Relaxed structures: NbWS3Te

In NbWS3Te, one W atom in 4 was replaced by In or Ta. All runs used one cell of 24 atoms, in which the atoms and the lattice relaxed.

In substituting for W in NbWS3Te (P3m1), 1 in 4, relaxed in PBE+D3(BJ) (VASP):
{"group": "P3m1", "cell": {"a": 6.769, "c": 12.32}, "sites": [["In", "1a", 0, 0, 0.2597], ["Nb", "1c", "2/3", "1/3", 0.7247], ["Nb", "3d", 0.1609, 0.3218, 0.7284], ["S", "1a", 0, 0, 0.6045], ["S", "1c", "2/3", "1/3", 0.1372], ["S", "1c", "2/3", "1/3", 0.3769], ["S", "3d", 0.0061, 0.5031, 0.6118], ["S", "3d", 0.1775, 0.355, 0.1317], ["S", "3d", 0.1787, 0.3575, 0.383], ["Te", "1a", 0, 0, 0.8954], ["Te", "3d", 0.5012, 0.0024, 0.8885], ["W", "3d", 0.0063, 0.5031, 0.2571]]}

Ta substituting for W in NbWS3Te (P3m1), 1 in 4, relaxed in PBE+D3(BJ) (VASP):
{"group": "P3m1", "cell": {"a": 6.613, "c": 12.46}, "sites": [["Nb", "1c", "2/3", "1/3", 0.7277], ["Nb", "3d", 0.1659, 0.3319, 0.7281], ["S", "1a", 0, 0, 0.6078], ["S", "1c", "2/3", "1/3", 0.1359], ["S", "1c", "2/3", "1/3", 0.3783], ["S", "3d", 0.0005, 0.5002, 0.6081], ["S", "3d", 0.1689, 0.3378, 0.1345], ["S", "3d", 0.1694, 0.3389, 0.3799], ["Ta", "1a", 0, 0, 0.2575], ["Te", "1a", 0, 0, 0.893], ["Te", "3d", 0.5002, 0.0004, 0.8925], ["W", "3d", 0.0007, 0.5003, 0.2569]]}
